Crystal record: ZnReS4 (P2/m)

ZnReS4 was built from MnReS4 (P2/m; itself made from MnS2 by substitution) by replacing Mn by Cr, then replacing Cr by Zn.

PBEsol: plane-wave DFT (VASP), gave the structure
PET-OMat-S: machine-learned potential, relaxed for itself

Computing times, on virtual CPUs of a shared server
Method | k-points | One run
PBEsol (VASP) | 7×11×6 | 4.2 min on 1 CPU
r2SCAN (VASP) | 7×11×6 | 4.8 min on 4 CPUs
PET-OMat-S | n/a | under 1 s on 1 CPU
One run is the wall time to compute the 6-atom cell from scratch, at fixed geometry with those k-points, plus any analysis of its bands, orbitals and charges, which differs between methods.

The cell's proportions changed by 25% as it relaxed. A machine-learned potential finds that this structure, once disturbed, distorts and gains at least 26 meV per atom. The density of states is a broadened average over interpolated bands, and can be 20% or more from the value at the Fermi level itself. The formation energy's elemental references include the S8 molecule.

The crystal is monoclinic (P2/m). Its primitive cell in fractional coordinates:
a, b, c = 4.726, 3.663, 5.76 Å; α, β, γ = 90°, 90.93°, 90°
S 0.6742 0.5 0.1233
S 0.3258 0.5 0.8767
S 0.2071 0 0.3961
S 0.7929 0 0.6039
Zn 0 0 0
Re 0.5 0.5 0.5

Property | Method and value
Formation energy (eV/atom) | PBEsol gives −0.317, PET-OMat-S gives −0.245
Volume per atom (Å³) | PBEsol gives 16.62, PET-OMat-S gives 17.36
Bulk modulus (GPa) | PET-OMat-S gives 97
Density of states at E_F (states/eV per atom) | PBEsol gives 0.46

It has no band gap in PBEsol, and the states at the Fermi level are mainly Re d and S p.

At 0 K, PET-OMat-S finds it unstable, with imaginary vibration in a supercell of 48 atoms (down to 130i cm⁻¹).